Computed properties of BaCaAu2As2 (P-3m1)

The starting structure is a calculated one from the Open Quantum Materials Database.

The geometry is from PBEsol (our DFT code, 420 eV cutoff) under symmetry constraints. Values from the machine-learned potential MACE-MPA-0 follow a separate relaxation.

Computing times, on virtual CPUs of a shared AMD EPYC server
Method | k-points | One run
PBEsol (our DFT code) | 6×6×3 | 19 s on 1 CPU
r2SCAN (VASP) | 6×6×3 | not given
MS1 (VASP) | 6×6×3 | not given
HSE06 (our DFT code) | 4×4×2 | 34 s on 1 CPU
HSEsol+SOC (our DFT code) | 4×4×2 | 3.1 min on 2 CPUs
MACE-MPA-0 | n/a | under 1 s on 1 CPU
One run is the wall time to compute the 6-atom cell from scratch, at fixed geometry with those k-points, plus any analysis of its bands, orbitals and charges, which differs between methods. Semilocal runs correct the energies, forces and stresses of HSE06 (our DFT code) and HSEsol+SOC (our DFT code) for a coarse k-mesh, and a single run's time leaves them out.

data_BaCaAu2As2
_symmetry_space_group_name_H-M 'P-3m1'
_symmetry_Int_Tables_number 164
_cell_length_a 4.457
_cell_length_b 4.457
_cell_length_c 8.347
_cell_angle_alpha 90
_cell_angle_beta 90
_cell_angle_gamma 120
loop_
_atom_site_label
_atom_site_fract_x
_atom_site_fract_y
_atom_site_fract_z
Ca1 0 0 0.5
As1 0.6667 0.3333 0.2659
Ba1 0 0 0
Au1 0.3333 0.6667 0.2836

Property | Method and value
Formation energy (eV/atom) | PBEsol gives −0.922, MACE-MPA-0 gives −0.899
Volume per atom (Å³) | PBEsol gives 23.94, MACE-MPA-0 gives 25.36
Bulk modulus (GPa) | PBEsol gives 65, MACE-MPA-0 gives 50
Shear modulus (GPa) | PBEsol gives 36, MACE-MPA-0 gives 28
Debye temperature from elasticity (K) | PBEsol gives 239, MACE-MPA-0 gives 214
Highest TO phonon at Γ (cm⁻¹) | PBEsol gives 188, MACE-MPA-0 gives 162

It has no band gap in PBEsol. It has none in HSE06 or HSEsol+SOC either.

At 0 K, PBEsol finds no imaginary vibration at the zone centre.